Relaxed structures: CuGa2Te4

The Cu and Ga atoms of CuGa2Te4 were arranged in different patterns on the sites that they share. All patterns used one cell of 14 atoms with 6 of these sites, and the atoms and the lattice relaxed.

CuGa2Te4 (Fmm2), relaxed in r2SCAN:
{"group": "Fmm2", "cell": {"a": 8.153, "b": 8.153, "c": 12.393}, "sites": [["Cu", "4a", 0, 0, 0], ["Ga", "8b", 0.25, 0.25, 0.25], ["Te", "8c", 0, 0.238, 0.6163], ["Te", "8d", 0.2379, 0, 0.3837]]}

CuGa2Te4 (Fmm2), relaxed in PBEsol:
{"group": "Fmm2", "cell": {"a": 8.056, "b": 8.069, "c": 12.101}, "sites": [["Cu", "4a", 0, 0, 0.0004], ["Ga", "8b", 0.25, 0.25, 0.2499], ["Te", "8c", 0, 0.232, 0.6119], ["Te", "8d", 0.2321, 0, 0.388]]}

CuGa2Te4 (Fmm2), relaxed in r2SCAN+rVV10:
{"group": "Fmm2", "cell": {"a": 8.092, "b": 8.097, "c": 12.263}, "sites": [["Cu", "4a", 0, 0, 0.0001], ["Ga", "8b", 0.25, 0.25, 0.25], ["Te", "8c", 0, 0.2353, 0.6149], ["Te", "8d", 0.2353, 0, 0.3851]]}

CuGa2Te4 (C2), relaxed in r2SCAN:
{"group": "C2", "cell": {"a": 8.345, "b": 11.746, "c": 5.906, "beta": 134.91}, "sites": [["Cu", "2b", 0, 0.25, 0.5], ["Ga", "2a", 0, 0.0005, 0], ["Ga", "2b", 0, 0.7503, 0.5], ["Te", "4c", 0.2263, 0.3803, 0.988], ["Te", "4c", 0.2378, 0.6193, 0.4639]]}

CuGa2Te4 (C2), relaxed in PBEsol:
{"group": "C2", "cell": {"a": 8.201, "b": 11.601, "c": 5.808, "beta": 134.91}, "sites": [["Cu", "2b", 0, 0.25, 0.5], ["Ga", "2a", 0, 0.9996, 0], ["Ga", "2b", 0, 0.7496, 0.5], ["Te", "4c", 0.2167, 0.3832, 0.4483], ["Te", "4c", 0.232, 0.6172, 0.0155]]}

CuGa2Te4 (C2), relaxed in r2SCAN+rVV10:
{"group": "C2", "cell": {"a": 8.266, "b": 11.669, "c": 5.852, "beta": 134.89}, "sites": [["Cu", "2b", 0, 0.2499, 0.5], ["Ga", "2a", 0, 0.0006, 0], ["Ga", "2b", 0, 0.7504, 0.5], ["Te", "4c", 0.223, 0.3813, 0.9872], ["Te", "4c", 0.2351, 0.6182, 0.458]]}

CuGa2Te4 (Ama2), relaxed in PBEsol:
{"group": "Ama2", "cell": {"a": 8.182, "b": 8.286, "c": 11.599}, "sites": [["Cu", "4a", 0, 0, 0.5021], ["Ga", "4a", 0, 0, 0.9958], ["Ga", "4b", 0.25, 0.2298, 0.7495], ["Te", "4b", 0.25, 0.0168, 0.1405], ["Te", "4b", 0.25, 0.4678, 0.126], ["Te", "8c", 0.0242, 0.2423, 0.3681]]}

CuGa2Te4 (Ama2), relaxed in r2SCAN+rVV10:
{"group": "Ama2", "cell": {"a": 8.234, "b": 8.361, "c": 11.667}, "sites": [["Cu", "4a", 0, 0, 0.5023], ["Ga", "4a", 0, 0, 0.9954], ["Ga", "4b", 0.25, 0.2301, 0.7493], ["Te", "4b", 0.25, 0.0116, 0.1381], ["Te", "4b", 0.25, 0.472, 0.1259], ["Te", "8c", 0.0195, 0.2439, 0.3695]]}

CuGa2Te4 (Aem2), relaxed in PBEsol:
{"group": "Aem2", "cell": {"a": 8.248, "b": 8.176, "c": 11.642}, "sites": [["Cu", "4a", 0, 0, 0.4965], ["Ga", "4b", 0.5, 0, 0.0057], ["Ga", "4c", 0.2406, 0.25, 0.7504], ["Te", "4c", 0.0256, 0.25, 0.3711], ["Te", "4c", 0.4744, 0.25, 0.3619], ["Te", "8d", 0.2393, 0.0254, 0.1322]]}

CuGa2Te4 (Aem2), relaxed in r2SCAN+rVV10:
{"group": "Aem2", "cell": {"a": 8.322, "b": 8.221, "c": 11.727}, "sites": [["Cu", "4a", 0, 0, 0.4962], ["Ga", "4b", 0.5, 0, 0.0062], ["Ga", "4c", 0.2412, 0.25, 0.7505], ["Te", "4c", 0.0207, 0.25, 0.3711], ["Te", "4c", 0.4797, 0.25, 0.3646], ["Te", "8d", 0.2409, 0.0205, 0.1306]]}
